Trigonal Rb2I2BrCl3 from first principles

This crystal was built from CsIBr2 (R-3m) by replacing Cs by Rb, then replacing 75% of the Br by Cl in an ordered pattern.

r2SCAN: meta-GGA DFT (our DFT code), gave the structure
HSE06: hybrid DFT (our DFT code), at the r2SCAN geometry
PBEsol: plane-wave DFT (our DFT code), relaxed for itself

Computing times, on virtual CPUs of a shared AMD EPYC server
Method | k-points | One run
r2SCAN (our DFT code) | 5×5×5 | 73 s on 1 CPU
PBEsol (our DFT code) | 5×5×5 | 34 s on 1 CPU
HSE06 (our DFT code) | 3×3×3 | 64 s on 1 CPU
HISS (our DFT code) | 3×3×3 | 66 s on 1 CPU
RPA@r2SCAN (VASP) | n/a | not given
One run is the wall time to compute the 8-atom cell from scratch, at fixed geometry with those k-points, plus any analysis of its bands, orbitals and charges, which differs between methods. The RPA's time for a cell covers about twenty starts of its program, on the primitive cell and several k-meshes, which count as one run.

Spin-orbit coupling is left out of the properties listed below, though the crystal holds I. The formation energy's elemental references include the Br2 molecule and the I2 molecule.

Property | r2SCAN | HSE06 | PBEsol
Band gap (eV) | 2.23 | 2.99 | 1.89
Formation energy (eV/atom) | −1.284 | n/a | −1.180
Volume per atom (Å³) | 34.97 | n/a | 33.58
Bulk modulus (GPa) | n/a | n/a | 11

In r2SCAN the gap is indirect; the valence edge is mainly I p and Cl p.

At 0 K, r2SCAN finds no imaginary vibration at the zone centre, though SG4 in the program VASP finds a vibration that is very soft or unstable. Its r2SCAN energy of mixing from RbIBr2 and RbICl2 in the R-3m structure is +3 meV/atom. The RPA's numerical error is about 5 meV per atom in a crystal with a clear gap and 15 in one without, or at times three times that, so it doesn't resolve smaller differences. In RPA@r2SCAN (VASP), at the r2SCAN geometry, this crystal's formation energy from the elements is −1.275 eV/atom, and its energy of mixing from RbIBr2 and RbICl2 in the R-3m structure is 3.2 meV/atom.

The crystal is trigonal (R3m). Its primitive cell in JSON:
{"lattice_angstrom": [[-6.2223, 0.0, 0.0], [-3.1111, -5.3886, 0.0], [3.1111, -1.7962, 8.3432]], "species": ["Cl", "Cl", "Cl", "Br", "I", "I", "Rb", "Rb"], "fractional": [[0.2885, 0.8557, 0.4328], [0.2954, 0.3523, 0.9431], [0.7051, 0.1474, 0.5577], [0.7093, 0.6454, 0.064], [0.4944, 0.7528, 0.7416], [0.5007, 0.2496, 0.2511], [0.9994, 0.0003, 0.9991], [0.0071, 0.4964, 0.5107]]}